Relaxed structures from a DFT study of Cl on F's site in MgF2 (P42/mnm)

They can include metastable forms and reference structures, such as a clean host or a free molecule. Learned potentials proposed many of the starting structures, and made any amorphous part.

A periodic cell (ClF51Mg26), relaxed in r2SCAN:
78
Lattice="9.2388 0 -3.0447 0 4.6194 -9.1341 4.6194 9.2388 0" pbc="T T T"
Mg 6.917 6.91 -10.66
F 8.321 10.135 -10.657
F 8.193 5.404 -10.647
F 10.221 8.411 -10.604
Mg 11.468 11.476 -10.61
F 10.121 12.934 -10.64
Mg 9.238 4.624 -9.154
F 7.849 7.819 -9.151
Mg 4.609 4.664 -9.132
Cl 1.325 5.976 -9.139
F 6.006 6.05 -9.125
F 10.665 6.047 -9.125
F 3.293 7.905 -9.137
Mg 9.217 9.236 -9.119
Mg 4.662 9.28 -9.131
F 6.048 10.646 -9.14
F 10.607 10.629 -9.075
F 12.439 12.432 -9.13
F 7.829 12.502 -9.139
F 5.535 3.728 -7.619
F 8.315 5.52 -7.63
F 3.797 5.618 -7.568
Mg 6.932 6.935 -7.612
Mg 11.549 6.933 -7.587
F 10.141 8.328 -7.605
F 5.546 8.352 -7.595
F 3.7 10.132 -7.588
F 8.313 10.153 -7.612
F 12.976 10.175 -7.586
Mg 6.939 11.574 -7.625
Mg 11.552 11.558 -7.598
F 5.416 12.826 -7.605
Mg 2.465 7.089 -7.495
F 7.856 3.197 -6.071
F 3.221 3.26 -6.121
Mg 4.652 4.634 -6.086
Mg 9.217 4.615 -6.112
F 6.053 6.03 -6.077
F 10.606 6.007 -6.128
F 7.853 7.844 -6.098
Mg 9.24 9.248 -6.094
Mg 4.667 9.284 -6.059
F 6.057 10.645 -6.105
F 10.615 10.659 -6.098
F 3.278 7.906 -5.972
Mg 2.32 2.324 -4.609
Mg 6.928 2.289 -4.57
F 0.905 3.712 -4.59
F 5.573 3.729 -4.578
F 10.226 3.792 -4.624
F 8.33 5.515 -4.566
F 3.745 5.564 -4.576
Mg 11.475 6.849 -4.593
Mg 6.96 6.945 -4.568
F 10.128 8.305 -4.578
F 12.821 10.023 -4.584
F 8.34 10.16 -4.576
F 5.569 8.356 -4.548
F 3.288 3.286 -3.172
F 1.44 1.435 -3.064
F 6.016 1.398 -3.058
Mg 4.677 4.668 -3.069
F 6.064 6.029 -3.055
Mg 9.253 9.235 -3.054
F 7.861 3.178 -3.045
Mg 9.242 4.568 -3.047
F 10.58 5.977 -3.037
F 12.309 7.676 -3.037
F 3.204 7.816 -3.025
F 7.841 7.864 -3.033
Mg 13.613 8.99 -3.048
Mg 4.635 9.242 -3.027
F 3.798 0.995 -1.568
Mg 2.471 2.47 -1.647
F 5.548 3.727 -1.539
F 3.706 5.511 -1.542
Mg 6.947 6.941 -1.527
F 5.426 8.203 -1.532

A periodic cell (ClF51Mg26, charge +2), relaxed in r2SCAN:
78
Lattice="9.2388 0 -3.0447 0 4.6194 -9.1341 4.6194 9.2388 0" pbc="T T T"
F 10.217 7.591 -11.263
F 10.164 12.899 -10.68
Mg 6.854 6.987 -10.633
F 8.456 9.94 -10.649
Mg 11.463 11.397 -10.603
F 8.18 5.54 -10.532
Cl 1.163 6.01 -9.254
Mg 4.712 4.594 -9.154
F 10.726 6.083 -9.175
F 6.021 10.732 -9.197
F 7.931 12.411 -9.15
F 12.435 12.422 -9.178
Mg 9.254 4.648 -9.112
F 5.971 6.087 -9.119
F 3.329 7.799 -9.129
F 7.855 7.842 -9.131
Mg 4.654 9.3 -9.13
F 10.604 10.528 -9.092
Mg 9.132 9.274 -8.939
F 5.381 12.966 -7.666
F 5.593 3.71 -7.616
F 3.783 5.448 -7.636
F 8.298 5.524 -7.63
Mg 6.923 6.934 -7.595
Mg 11.572 6.959 -7.55
F 10.135 8.329 -7.566
F 5.533 8.359 -7.6
F 3.674 10.068 -7.59
F 12.964 10.194 -7.602
Mg 11.564 11.548 -7.607
Mg 6.888 11.65 -7.625
F 8.238 10.183 -7.523
Mg 2.736 6.975 -7.439
F 7.872 3.159 -6.053
F 3.212 3.279 -6.13
Mg 4.68 4.589 -6.082
Mg 9.199 4.609 -6.144
F 10.593 6.011 -6.145
F 5.994 6.07 -6.076
F 7.832 7.853 -6.082
Mg 4.696 9.308 -6.051
F 6.001 10.721 -6.128
F 10.592 10.651 -6.104
Mg 9.221 9.242 -6.033
F 3.269 7.961 -5.945
F 10.246 3.769 -4.668
Mg 2.319 2.336 -4.635
Mg 6.852 2.292 -4.581
F 0.914 3.728 -4.596
F 5.605 3.785 -4.553
F 8.285 5.522 -4.601
F 3.765 5.61 -4.611
Mg 11.428 6.786 -4.585
Mg 6.92 6.977 -4.566
F 10.135 8.286 -4.537
F 5.579 8.424 -4.483
F 12.752 9.997 -4.545
F 8.317 10.15 -4.535
F 3.352 3.307 -3.258
Mg 9.177 4.538 -3.188
F 7.825 3.152 -3.072
Mg 4.673 4.743 -3.087
F 6.023 1.369 -3.015
F 1.44 1.503 -3.034
F 10.575 5.847 -2.996
F 6.035 6.141 -2.958
F 12.34 7.533 -3.05
F 7.86 7.825 -2.991
Mg 9.231 9.233 -3.037
Mg 4.592 9.36 -3.045
F 3.307 7.795 -2.937
Mg 13.262 9.083 -2.879
Mg 2.588 2.558 -1.723
F 3.736 0.952 -1.515
F 5.538 3.792 -1.548
F 3.632 5.431 -1.539
Mg 7.159 6.798 -1.504
F 5.766 8.995 -1.095

A periodic cell (ClF51Mg26, charge +1, atomic moments summing to 0.8 μB), relaxed in r2SCAN:
78
Lattice="9.2388 0 -3.0447 0 4.6194 -9.1341 4.6194 9.2388 0" pbc="T T T"
F 8.254 5.449 -10.679
Mg 6.906 6.923 -10.656
F 10.198 8.321 -10.662
F 10.126 12.929 -10.652
F 8.323 10.129 -10.632
Mg 11.457 11.449 -10.604
F 7.854 7.812 -9.156
F 12.446 12.437 -9.154
Mg 4.669 4.632 -9.133
Mg 9.247 4.632 -9.136
Cl 1.329 5.98 -9.134
F 6.016 6.043 -9.131
F 10.691 6.063 -9.145
F 3.281 7.883 -9.135
Mg 9.225 9.211 -9.111
Mg 4.665 9.286 -9.131
F 10.618 10.597 -9.076
F 6.033 10.673 -9.142
F 7.824 12.536 -9.141
F 5.544 3.723 -7.611
F 8.321 5.52 -7.627
F 3.741 5.599 -7.623
Mg 6.94 6.94 -7.61
Mg 11.556 6.931 -7.556
F 5.537 8.348 -7.6
F 10.143 8.309 -7.599
F 3.687 10.106 -7.585
F 8.322 10.15 -7.618
F 13 10.198 -7.577
Mg 6.96 11.572 -7.632
Mg 11.563 11.553 -7.599
F 5.471 12.915 -7.65
Mg 2.55 7.154 -7.424
F 7.859 3.189 -6.064
F 3.229 3.269 -6.133
Mg 4.652 4.637 -6.088
Mg 9.211 4.598 -6.108
F 6.028 6.048 -6.091
F 10.617 5.968 -6.114
F 7.852 7.846 -6.098
Mg 9.243 9.244 -6.093
Mg 4.692 9.305 -6.051
F 10.632 10.642 -6.093
F 6.05 10.679 -6.126
F 3.304 7.936 -5.908
Mg 2.325 2.327 -4.627
Mg 6.905 2.294 -4.571
F 0.91 3.711 -4.587
F 10.198 3.709 -4.558
F 5.589 3.751 -4.578
F 8.319 5.508 -4.576
F 3.753 5.582 -4.588
Mg 11.454 6.83 -4.589
Mg 6.954 6.956 -4.575
F 10.129 8.302 -4.573
F 8.339 10.162 -4.574
F 5.593 8.387 -4.534
F 12.876 10.069 -4.537
F 3.315 3.313 -3.224
Mg 4.689 4.698 -3.08
Mg 9.243 9.232 -3.056
F 6.004 1.398 -3.043
F 1.461 1.462 -3.033
F 7.888 3.152 -3.042
Mg 9.191 4.614 -3.043
F 10.568 5.954 -3.031
F 6.059 6.062 -3.04
F 12.293 7.625 -3.031
F 3.219 7.821 -2.987
F 7.848 7.859 -3.028
Mg 13.534 8.936 -3.043
Mg 4.641 9.26 -3.033
Mg 2.547 2.539 -1.71
F 3.734 0.974 -1.516
F 5.541 3.733 -1.545
F 3.69 5.49 -1.541
Mg 6.96 6.945 -1.522
F 5.482 8.301 -1.479

A periodic cell (ClF51Mg26, charge +2), relaxed in r2SCAN:
78
Lattice="9.2388 0 -3.0447 0 4.6194 -9.1341 4.6194 9.2388 0" pbc="T T T"
F 8.303 5.494 -10.742
Mg 7.075 6.972 -10.664
F 10.157 8.348 -10.673
F 10.239 12.933 -10.695
F 8.235 10.119 -10.565
Mg 11.516 11.464 -10.626
F 5.79 6.182 -9.315
Mg 9.283 4.625 -9.207
F 10.635 6.096 -9.214
F 12.493 12.44 -9.164
Mg 4.7 4.456 -9.119
F 7.858 7.82 -9.135
F 3.502 7.875 -9.063
Mg 9.232 9.246 -9.077
Mg 4.669 9.45 -9.052
F 10.565 10.679 -9.112
F 5.981 10.8 -9.134
F 7.916 12.39 -9.113
F 8.214 5.537 -7.771
F 0.968 3.841 -7.739
F 3.669 5.518 -7.719
F 5.617 3.766 -7.586
Mg 11.523 6.947 -7.614
Mg 6.896 6.999 -7.616
F 10.151 8.339 -7.592
F 5.609 8.454 -7.603
F 8.269 10.117 -7.59
F 12.823 10.068 -7.632
Mg 11.565 11.538 -7.612
Mg 6.955 11.591 -7.586
Mg 2.461 7.085 -7.532
F 3.667 10.121 -7.542
Mg 9.099 4.691 -6.274
F 3.247 3.236 -6.075
F 7.887 3.182 -6.075
Mg 4.6 4.648 -6.121
F 10.587 5.952 -6.101
F 5.995 6.052 -6.136
F 7.887 7.779 -6.084
Mg 9.212 9.256 -6.087
F 5.984 10.741 -6.112
F 10.561 10.698 -6.094
F 3.301 7.858 -6.026
Mg 4.676 9.287 -6.034
Mg 6.833 2.336 -4.595
F 0.94 3.818 -4.606
F 5.553 3.814 -4.566
F 8.36 5.414 -4.605
F 3.665 5.555 -4.629
Mg 11.487 6.849 -4.6
Mg 6.924 6.914 -4.594
F 5.553 8.315 -4.558
F 10.2 8.331 -4.604
Mg 2.304 2.334 -4.536
F 12.729 10.045 -4.533
F 8.32 10.115 -4.524
F 10.15 3.335 -4.249
F 5.798 10.682 -3.31
F 7.833 3.201 -3.083
Mg 4.603 4.796 -3.122
F 10.575 5.946 -3.065
F 7.924 7.697 -3.076
Mg 13.621 9.047 -3.09
Mg 9.255 9.088 -3.103
Mg 4.557 9.244 -3.087
F 3.376 3.209 -3.024
F 6.024 6.081 -3.026
F 12.407 7.642 -3.049
F 3.242 7.752 -3.018
F 5.778 1.56 -2.884
Mg 9.098 4.708 -2.934
F 3.691 0.617 -1.521
Mg 4.218 2.397 -1.514
F 5.558 3.791 -1.525
F 3.688 5.491 -1.518
Mg 6.938 7 -1.513
F 5.563 8.46 -1.494
Cl 1.415 1.834 -0.753

A periodic cell (ClF127Mg64), relaxed in r2SCAN:
192
Lattice="-9.2388 -9.2388 0 9.2388 -9.2388 0 0 -9.2388 12.1788" pbc="T T T"
Cl 1.34 -17.127 0.001
F -1.371 -15.288 0.002
Mg -4.611 -13.857 0.002
Mg 0.031 -13.879 0.002
F -3.216 -12.457 0.003
F 1.411 -12.458 0.001
F 3.223 -10.658 0.003
F -6.035 -10.607 0.003
F -1.393 -10.635 0.002
Mg 4.611 -9.256 0.002
Mg -4.627 -9.203 0.002
Mg 0.006 -9.237 0.002
F -3.208 -7.823 0.002
F 1.406 -7.84 0.002
F 5.996 -7.843 0
F -5.958 -5.967 0.002
F -1.406 -6.014 0.002
F 3.229 -6.019 0.001
Mg -4.603 -4.608 0.002
Mg -0.004 -4.627 0.003
F -3.252 -3.256 0.003
F 1.411 -3.242 0.002
F -1.54 -1.549 0.004
Mg -0.237 -0.245 0.002
F -1.041 -17.691 1.541
Mg -2.317 -16.184 1.521
F -3.699 -14.767 1.518
F -0.91 -12.959 1.516
F -5.519 -12.938 1.518
Mg -6.931 -11.551 1.521
Mg 2.311 -11.556 1.533
Mg -2.305 -11.546 1.518
F -8.439 -10.276 1.541
F 5.505 -10.176 1.534
F -3.709 -10.144 1.517
F 0.917 -10.149 1.524
F -0.902 -8.323 1.524
F 3.705 -8.338 1.523
Mg -2.306 -6.926 1.532
Mg 2.316 -6.929 1.519
F 0.911 -5.534 1.523
F -0.929 -3.734 1.534
F 0.993 -14.683 1.574
F 3.716 -12.956 1.553
Mg 6.873 -11.608 1.566
F -5.437 -8.247 1.572
F -3.709 -5.524 1.553
Mg 2.46 -16.023 1.654
Mg 0.003 -18.478 3.037
F -1.378 -15.275 3.027
Mg -4.61 -13.853 3.036
F -3.212 -12.453 3.039
F -6.026 -10.615 3.03
F -1.393 -10.637 3.041
Mg 0.007 -9.237 3.046
F 1.405 -7.838 3.038
F 3.23 -6.015 3.035
F -3.239 -17.066 3.053
F 1.426 -17.056 3.074
Mg 0 -13.845 3.057
Mg 4.645 -13.837 3.087
F -7.818 -12.477 3.052
F 6.015 -12.466 3.092
F 1.399 -12.442 3.069
F 7.822 -10.661 3.062
F 3.223 -10.639 3.053
Mg -4.597 -9.236 3.057
Mg 4.618 -9.24 3.05
F -3.195 -7.837 3.067
F -1.391 -6.016 3.054
Mg 0.008 -4.621 3.05
F 3.269 -15.213 3.175
Mg 2.318 -6.926 4.549
F 0.914 -19.383 4.564
F -0.903 -17.569 4.564
F 3.721 -17.562 4.58
Mg -2.3 -16.166 4.56
Mg 2.307 -16.175 4.621
F -3.693 -14.758 4.554
F 0.916 -14.764 4.579
F 5.556 -14.758 4.6
F -5.515 -12.935 4.555
F -0.909 -12.948 4.573
F 3.723 -12.928 4.601
F 8.334 -12.95 4.573
Mg -6.92 -11.54 4.56
Mg -2.302 -11.546 4.559
Mg 2.316 -11.539 4.582
Mg 6.939 -11.543 4.594
F -3.701 -10.149 4.573
F 0.916 -10.143 4.571
F 5.531 -10.15 4.574
F -0.898 -8.328 4.571
F 3.71 -8.329 4.568
Mg -2.292 -6.925 4.582
F 0.917 -5.531 4.567
F -1.393 -19.874 6.104
Mg -4.61 -18.472 6.089
Mg 0.003 -18.477 6.09
F -3.209 -17.075 6.083
F 1.4 -17.08 6.117
F -6.008 -15.252 6.06
F -1.384 -15.259 6.079
F 3.228 -15.254 6.122
Mg -9.229 -13.854 6.088
Mg -4.608 -13.851 6.071
Mg 0.01 -13.855 6.094
Mg 4.629 -13.854 6.111
F -7.833 -12.45 6.081
F -3.208 -12.452 6.077
F 1.407 -12.453 6.101
F 6.028 -12.454 6.106
F -6.016 -10.626 6.08
F -1.389 -10.635 6.08
F 3.224 -10.627 6.102
Mg -4.61 -9.233 6.094
Mg 0.007 -9.238 6.093
F -3.207 -7.838 6.1
F 1.403 -7.84 6.065
F -1.382 -6.021 6.103
F -0.91 -22.187 7.609
Mg -2.304 -20.785 7.624
Mg 2.316 -20.776 7.6
F -3.702 -19.389 7.611
F 0.913 -19.382 7.611
F -5.517 -17.562 7.603
F -0.901 -17.567 7.612
F 3.71 -17.569 7.615
Mg -6.93 -16.173 7.56
Mg -2.293 -16.163 7.601
Mg 2.316 -16.167 7.634
Mg 6.941 -16.167 7.623
F -8.321 -14.762 7.602
F -3.681 -14.755 7.582
F 0.916 -14.771 7.616
F 5.547 -14.761 7.627
F -5.514 -12.925 7.582
F -0.903 -12.95 7.61
F 3.724 -12.937 7.628
Mg -2.296 -11.542 7.591
Mg 2.32 -11.541 7.622
F -3.706 -10.15 7.609
F 0.917 -10.144 7.619
F -0.9 -8.33 7.62
F -5.968 -15.211 9.008
Mg 0.001 -23.083 9.125
F -3.212 -21.694 9.144
F 1.4 -21.68 9.113
F -1.394 -19.877 9.143
F 3.224 -19.878 9.129
Mg -4.597 -18.475 9.126
Mg 0.005 -18.476 9.137
Mg 4.62 -18.48 9.133
F -7.809 -17.054 9.106
F -3.196 -17.076 9.116
F 1.405 -17.077 9.144
F 6.001 -17.067 9.129
F -1.39 -15.255 9.129
F 3.23 -15.256 9.148
Mg 0.01 -13.86 9.133
Mg 4.63 -13.856 9.146
Mg -4.592 -13.835 9.096
F -3.221 -12.465 9.092
F 1.423 -12.478 9.131
F -1.414 -10.66 9.125
Mg 0.007 -9.239 9.146
F 7.863 -15.275 9.155
F 3.214 -10.617 9.153
Mg -6.779 -16.022 10.529
F 0.993 -23.92 10.608
F 3.717 -22.194 10.631
Mg 2.311 -20.794 10.65
F 8.202 -17.69 10.641
F -5.437 -17.485 10.611
Mg -2.307 -16.165 10.65
F -3.707 -14.76 10.63
Mg -2.364 -11.609 10.62
F 0.803 -10.276 10.642
F -0.909 -22.198 10.666
Mg -2.305 -20.787 10.666
F -3.709 -19.384 10.666
F 0.917 -19.387 10.659
F 5.506 -19.417 10.651
F -0.902 -17.562 10.659
F 3.705 -17.578 10.659
Mg 2.316 -16.17 10.664
Mg 6.925 -16.184 10.661
F 0.913 -14.773 10.661
F 5.542 -14.767 10.664
F -0.927 -12.973 10.65
F 3.722 -12.939 10.663
Mg 2.31 -11.552 10.661

A periodic cell (ClF127Mg64, charge +2), relaxed in r2SCAN:
192
Lattice="-9.2388 -9.2388 0 9.2388 -9.2388 0 0 -9.2388 12.1788" pbc="T T T"
F 3.212 -10.69 -0.001
Mg -4.562 -9.439 0.005
F -1.399 -6.048 0.021
Mg -0.09 -13.803 0.128
Mg 4.65 -13.665 0.082
F -5.733 -6.002 0.05
F -8.289 -10.037 1.407
F -5.565 -8.358 1.413
F -0.895 -17.553 1.457
Mg -2.34 -16.173 1.514
F -3.706 -14.761 1.502
F 0.97 -14.771 1.506
F -5.557 -12.963 1.502
Mg -6.958 -11.563 1.507
Mg -2.31 -11.565 1.544
Mg 6.921 -11.557 1.549
Mg 2.283 -11.54 1.542
F 0.885 -10.164 1.514
F 5.533 -10.15 1.505
F -3.661 -10.132 1.538
F -1.005 -8.369 1.461
F 3.686 -8.351 1.501
Mg -2.329 -6.898 1.542
Mg 2.299 -6.939 1.507
F 0.911 -5.521 1.499
F -3.664 -5.442 1.54
F -0.942 -3.735 1.512
Mg 2.488 -16.033 1.62
F -0.931 -12.963 1.607
F 3.684 -12.935 1.586
Mg 0.032 -18.435 3.018
F -3.224 -17.084 3.022
F 1.448 -17.024 2.984
F -1.378 -15.286 3.014
Mg -4.64 -13.866 3.023
F -3.252 -12.455 3.033
F 1.387 -12.479 3.044
F -7.884 -12.42 3.015
F -1.405 -10.651 3.038
F -6.035 -10.632 2.998
F 3.213 -10.644 3.04
F 7.879 -10.618 3.006
Mg -4.64 -9.245 3.048
Mg -0.027 -9.235 3.031
Mg 4.609 -9.242 3.027
F -3.285 -7.804 3.005
F 1.365 -7.837 3.011
F -1.394 -6.041 3.041
F 3.22 -6.038 3.021
Mg -0.004 -4.628 3.023
F 3.3 -15.23 3.134
Mg 0.005 -13.882 3.1
Mg 4.66 -13.81 3.109
F 6.019 -12.418 3.055
F 0.926 -19.342 4.535
F 3.678 -17.585 4.548
F -0.905 -17.55 4.537
Mg -2.323 -16.171 4.544
F -3.708 -14.765 4.537
F -5.56 -12.953 4.532
F 8.314 -12.953 4.53
Mg -6.942 -11.536 4.543
F -3.721 -10.146 4.549
F 0.907 -10.146 4.536
F 5.543 -10.131 4.549
F -0.941 -8.34 4.539
F 3.698 -8.34 4.545
Mg 2.306 -6.942 4.543
F 0.93 -5.524 4.525
Mg 2.309 -16.178 4.61
F 0.914 -14.792 4.579
F 5.564 -14.743 4.586
F -0.938 -12.978 4.572
F 3.705 -12.937 4.592
Mg -2.325 -11.557 4.555
Mg 2.3 -11.544 4.566
Mg 6.948 -11.522 4.558
Mg -2.319 -6.936 4.566
Mg -4.631 -13.856 6.037
F -1.392 -10.652 6.046
Mg 0.009 -4.638 6.017
F 1.365 -21.677 6.054
F -1.387 -19.872 6.071
Mg -0.02 -18.463 6.074
F -3.251 -17.064 6.083
F 1.369 -17.072 6.107
F 5.975 -17.066 6.063
F -5.998 -15.283 6.083
F -1.409 -15.277 6.076
F 3.232 -15.275 6.108
Mg -0.016 -13.871 6.092
Mg 4.622 -13.859 6.101
F 1.382 -12.48 6.064
F -3.243 -12.449 6.079
F 6.006 -12.439 6.068
F -6.034 -10.638 6.068
F 3.218 -10.65 6.096
Mg -4.632 -9.247 6.08
Mg 0.003 -9.238 6.057
Mg 4.601 -9.242 6.057
F 1.397 -7.836 6.054
F -1.378 -6.046 6.084
F -0.937 -22.193 7.514
F -5.579 -12.937 7.542
Mg -2.308 -20.802 7.571
Mg 2.275 -20.782 7.573
F -3.653 -19.38 7.574
F 0.889 -19.394 7.593
F -5.499 -17.605 7.646
F -1.002 -17.605 7.644
F 3.676 -17.594 7.604
Mg -6.918 -16.187 7.606
Mg 2.302 -16.175 7.623
Mg 6.913 -16.196 7.585
Mg -2.35 -16.15 7.574
F 0.905 -14.771 7.612
F 5.554 -14.761 7.617
F -8.282 -14.719 7.577
F -3.711 -14.725 7.606
F -0.933 -12.966 7.604
F 3.694 -12.971 7.616
Mg 2.275 -11.59 7.582
Mg -2.287 -11.521 7.566
F 0.884 -10.197 7.573
F -3.707 -10.144 7.601
F -1.002 -8.4 7.554
F -7.982 -17.081 8.887
Mg -0.074 -23.071 8.969
Mg -4.635 -13.698 9.035
F 1.398 -21.781 9.148
F -3.192 -21.731 9.117
F -1.354 -19.966 9.126
F 3.204 -19.924 9.117
Mg -4.606 -18.666 9.076
Mg 0.002 -18.516 9.113
Mg 4.596 -18.488 9.115
F 1.362 -17.09 9.133
F 5.975 -17.06 9.114
F -1.403 -15.287 9.086
F 3.213 -15.28 9.143
F 7.892 -15.304 9.139
Mg -0.006 -13.859 9.114
Mg 4.606 -13.877 9.125
F 1.353 -12.451 9.143
F -3.227 -12.412 9.092
F -1.369 -10.677 9.132
F 3.218 -10.734 9.107
Mg -0.023 -9.243 9.06
F -5.862 -15.281 9.168
F -3.448 -16.94 9.312
F -0.811 -22.326 10.636
Mg -2.255 -20.878 10.639
Mg 2.296 -20.798 10.647
F -3.618 -19.451 10.63
F 0.902 -19.421 10.646
F 5.521 -19.392 10.637
F -0.943 -17.642 10.646
F 3.673 -17.608 10.646
F 8.209 -17.649 10.628
Mg 6.872 -16.185 10.635
Mg -4.978 -16.11 10.648
Mg -2.121 -16.14 10.643
F 0.869 -14.792 10.648
F -3.673 -14.696 10.641
F -0.969 -13.007 10.642
F 3.696 -12.967 10.646
Mg -2.328 -11.559 10.61
Mg 2.29 -11.578 10.641
F 3.715 -22.197 10.655
F -5.533 -17.878 10.656
Mg 2.293 -16.188 10.651
F 5.54 -14.753 10.651
F 0.942 -10.062 10.699
F 0.952 -24.428 10.988
Cl -7.78 -16.698 11.438
F -3.442 -16.94 11.994
Mg 9.019 -18.609 12.144
F -1.379 -24.521 12.166
F 1.396 -21.77 12.165
F -3.192 -21.725 12.176
F 6.023 -21.641 12.168
F -5.995 -19.969 12.172
F -1.359 -19.968 12.167
Mg 0.005 -18.514 12.174
Mg 4.598 -18.493 12.166
F 1.362 -17.088 12.167
F 6.002 -17.083 12.174
F 3.211 -15.279 12.16
Mg -0.005 -13.856 12.174
Mg 4.599 -13.871 12.169
F 1.342 -12.428 12.156
F -1.447 -10.749 12.166

A periodic cell (ClF127Mg64, charge +1, atomic moments summing to 0.9 μB), relaxed in r2SCAN:
192
Lattice="-9.2388 -9.2388 0 9.2388 -9.2388 0 0 -9.2388 12.1788" pbc="T T T"
Cl 1.316 -17.133 0
F -1.345 -15.319 0.002
Mg -0.015 -13.841 0.001
F -3.22 -12.458 0.002
F 1.403 -12.483 0.002
F 5.961 -12.503 0.002
F -1.406 -10.651 0.001
F 3.228 -10.684 0.002
F -6.061 -10.573 0.001
Mg 8.935 -9.523 0.001
Mg 4.601 -9.262 0.002
Mg -4.588 -9.235 0.001
Mg -0.006 -9.248 0.001
F 6.01 -7.86 0
F -3.231 -7.818 0.002
F 1.393 -7.849 0.001
F -5.984 -5.993 0
F -1.425 -6.007 0.001
F 3.223 -6.022 0
Mg -4.614 -4.613 0.001
Mg -0.01 -4.625 0.001
Mg 4.617 -4.618 0.001
F 1.381 -3.205 0
F -1.563 -1.583 0.002
F -0.981 -17.645 1.504
Mg -2.34 -16.181 1.525
F -3.7 -14.761 1.511
F 0.957 -14.772 1.518
F -0.918 -12.976 1.528
F -5.523 -12.93 1.51
Mg -6.932 -11.555 1.521
Mg -2.312 -11.551 1.525
Mg 2.301 -11.566 1.532
F -8.393 -10.187 1.494
F 0.901 -10.168 1.522
F 5.504 -10.18 1.528
F -3.722 -10.145 1.525
F -5.515 -8.274 1.522
F -0.921 -8.335 1.519
F 3.699 -8.344 1.52
Mg -2.31 -6.924 1.532
Mg 2.306 -6.933 1.512
F 0.91 -5.525 1.517
F -0.939 -3.734 1.529
F 3.69 -12.992 1.556
Mg 6.852 -11.627 1.566
F -3.738 -5.535 1.555
Mg 2.516 -15.97 1.709
F -3.229 -17.089 3.046
F 1.442 -17.037 3.05
F -1.381 -15.294 3.023
Mg -4.62 -13.854 3.034
F -3.222 -12.456 3.038
F -7.846 -12.447 3.038
F 3.217 -10.662 3.047
F -6.044 -10.606 3.024
F -1.402 -10.643 3.041
F 7.834 -10.647 3.028
Mg 4.607 -9.251 3.047
Mg -0.003 -9.243 3.04
F -3.233 -7.829 3.049
F 1.394 -7.841 3.029
F 3.223 -6.017 3.021
Mg 0.001 -4.62 3.045
Mg 0.007 -18.466 3.054
Mg -0.016 -13.867 3.065
Mg 4.655 -13.822 3.108
F 1.399 -12.488 3.055
F 6.013 -12.458 3.094
Mg -4.611 -9.244 3.063
F -1.405 -6.015 3.05
F 3.279 -15.197 3.228
F -3.698 -14.762 4.545
F -5.525 -12.932 4.545
Mg 2.311 -6.927 4.533
F 0.914 -19.371 4.562
F -0.9 -17.565 4.564
F 3.707 -17.565 4.574
Mg -2.313 -16.175 4.565
F 0.902 -14.784 4.577
F 5.559 -14.754 4.609
F -0.92 -12.959 4.573
F 3.721 -12.921 4.609
F 8.331 -12.943 4.564
Mg 2.302 -11.551 4.58
Mg -6.931 -11.54 4.563
Mg -2.309 -11.548 4.562
Mg 6.945 -11.533 4.588
F -3.711 -10.152 4.573
F 0.906 -10.154 4.56
F 5.529 -10.152 4.566
F -0.913 -8.332 4.56
F 3.699 -8.337 4.56
Mg -2.305 -6.931 4.577
F 0.911 -5.528 4.558
Mg 2.299 -16.181 4.654
F -6.013 -15.253 6.043
F 1.392 -7.845 6.048
F 1.393 -21.693 6.079
F -1.396 -19.873 6.1
F 3.21 -19.863 6.081
Mg -0.004 -18.481 6.102
Mg 4.62 -18.477 6.098
F -3.222 -17.085 6.083
F 1.392 -17.089 6.133
F -1.391 -15.27 6.081
F 3.222 -15.254 6.138
Mg -0.004 -13.862 6.099
Mg 4.625 -13.851 6.119
Mg -4.612 -13.849 6.061
F 1.392 -12.459 6.102
F 6.025 -12.452 6.101
F -3.212 -12.449 6.08
F -1.392 -10.633 6.081
F 3.208 -10.63 6.1
Mg -0.001 -9.24 6.079
Mg 4.616 -9.242 6.082
F -3.216 -7.843 6.097
F -1.389 -6.028 6.099
Mg -0.002 -4.619 6.081
Mg -6.939 -16.177 7.527
F -0.919 -22.195 7.608
Mg -2.312 -20.788 7.619
Mg 2.303 -20.787 7.601
F -3.716 -19.393 7.608
F 0.903 -19.395 7.623
F -5.538 -17.57 7.605
F -0.918 -17.574 7.622
F 3.702 -17.574 7.62
Mg -2.309 -16.172 7.603
Mg 2.309 -16.169 7.647
Mg 6.929 -16.172 7.616
F -8.334 -14.778 7.604
F -3.68 -14.752 7.571
F 0.907 -14.772 7.622
F 5.54 -14.764 7.635
F -5.516 -12.918 7.571
F -0.909 -12.947 7.618
F 3.712 -12.935 7.636
Mg -2.291 -11.531 7.593
Mg 2.305 -11.544 7.618
F -3.706 -10.15 7.615
F 0.915 -10.132 7.619
F -0.898 -8.325 7.617
F -5.957 -15.196 8.953
Mg -0.016 -23.101 9.116
F -3.223 -21.698 9.143
F 1.401 -21.724 9.128
F -1.405 -19.884 9.142
F 3.217 -19.9 9.134
Mg -4.616 -18.485 9.117
Mg -0.006 -18.483 9.142
Mg 4.608 -18.489 9.134
F -3.239 -17.069 9.131
F 6.011 -17.088 9.136
F -7.798 -17.033 9.13
F -1.409 -15.258 9.13
Mg -0.002 -13.863 9.137
Mg 4.618 -13.857 9.146
Mg -4.582 -13.819 9.073
F -3.224 -12.455 9.086
F 1.39 -12.451 9.143
Mg 0.009 -9.225 9.127
F 1.393 -17.084 9.151
F 3.223 -15.259 9.159
F 7.86 -15.291 9.159
F -1.403 -10.646 9.156
F 3.194 -10.611 9.157
Mg -6.724 -15.967 10.47
F 3.693 -22.228 10.625
Mg -2.312 -16.164 10.649
F -3.736 -14.771 10.625
Mg -2.388 -11.626 10.617
F 0.957 -24.009 10.663
F -0.919 -22.215 10.655
Mg -2.314 -20.792 10.657
Mg 2.302 -20.803 10.65
F -3.725 -19.386 10.655
F 0.901 -19.406 10.66
F 5.503 -19.419 10.654
F -0.924 -17.575 10.662
F 3.7 -17.586 10.661
F 8.258 -17.645 10.677
F -5.521 -17.514 10.659
Mg 2.306 -16.176 10.668
Mg 6.901 -16.18 10.655
F 0.909 -14.768 10.663
F 5.54 -14.761 10.669
F -0.941 -12.974 10.653
F 3.716 -12.932 10.67
Mg 2.307 -11.557 10.659
F 0.849 -10.185 10.688
